Orthorhombic Sc4Sb3Te from first principles

The starting structure is a calculated one from the Alexandria database (agm006019539).

Method
VASP relaxed the cell in r2SCAN, with PBE PAW potentials (Sc_sv, Sb, Te), a 450 eV cutoff, Gaussian smearing of 0.1 eV. That geometry also served for the hybrid HSE06 (VASP). A copy was also relaxed with PBEsol (VASP) and the machine-learned potential PET-OMat-S.

Computing times, on virtual CPUs of a shared AMD EPYC server
Method | k-points | One run
r2SCAN (VASP) | 5×5×9 | not given
r2SCAN (GPAW) | 5×5×9 | 5.4 min on 8 CPUs
PBEsol (VASP) | 5×5×9 | not given
HSE06 (VASP) | 4×4×8 | not given
PET-OMat-S | n/a | under 1 s on 1 CPU
One run is the wall time to compute the 8-atom cell from scratch, at fixed geometry with those k-points, plus any analysis of its bands, orbitals and charges, which differs between methods. HSE06 (VASP) takes its exact exchange from every second k-point along each axis.

HSE06 tends to make a metal's bands too wide and its moments too large, so a GGA is often nearer to measurement. The density of states is a broadened average over interpolated bands, and can be 20% or more from the value at the Fermi level itself.

Structure
The crystal is orthorhombic (Cmmm). Its primitive cell in POSCAR format:
Sc4Sb3Te
1.0
4.1657 -5.8897 0
4.1657 5.8897 0
0 0 4.1636
Sc Sb Te
4 3 1
Direct
0.2571 0.2571 0
0.7429 0.7429 0
0.7468 0.2532 0.5
0.2532 0.7468 0.5
0.5 0.5 0.5
0 0.5 0
0.5 0 0
0 0 0.5

Properties
Method | Formation energy (eV/atom) | Volume per atom (Å³) | Bulk modulus (GPa) | Density of states within 0.4 eV of E_F (states/eV per atom)
r2SCAN | −1.201 | 25.54 | n/a | 0.35
HSE06 | n/a | n/a | n/a | 0.26
PBEsol | −1.055 | 24.50 | n/a | 0.35
PET-OMat-S | −1.004 | 25.54 | 65 | n/a

It has no band gap in r2SCAN, and the states at the Fermi level are mainly Sc d. It has none in HSE06 either.

Stability
At 0 K, PET-OMat-S finds no imaginary vibration in a supercell of 16 atoms.